Relaxed structures: CdS

The crystal structure of CdS was changed from wurtzite to zinc blende, rocksalt or NiAs type. The composition was held, and the atoms and the lattice relaxed within each structure's symmetry.

CdS (P63mc), relaxed in revPBE+D3(BJ) (CP2K):
{"group": "P6_3mc", "cell": {"a": 4.137, "c": 6.74}, "sites": [["Cd", "2b", "1/3", "2/3", 0.0005], ["S", "2b", "1/3", "2/3", 0.3765]]}

CdS (F-43m), relaxed in revPBE+D3(BJ) (CP2K):
{"group": "F-43m", "cell": {"a": 5.843}, "sites": [["Cd", "4a", 0, 0, 0], ["S", "4c", 0.25, 0.25, 0.25]]}

CdS (Fm-3m), relaxed in revPBE+D3(BJ) (CP2K):
{"group": "Fm-3m", "cell": {"a": 5.401}, "sites": [["Cd", "4a", 0, 0, 0], ["S", "4b", 0, 0, 0.5]]}

CdS (P63/mmc), relaxed in revPBE+D3(BJ) (CP2K):
{"group": "P6_3/mmc", "cell": {"a": 3.794, "c": 6.408}, "sites": [["Cd", "2a", 0, 0, 0], ["S", "2c", "1/3", "2/3", 0.25]]}
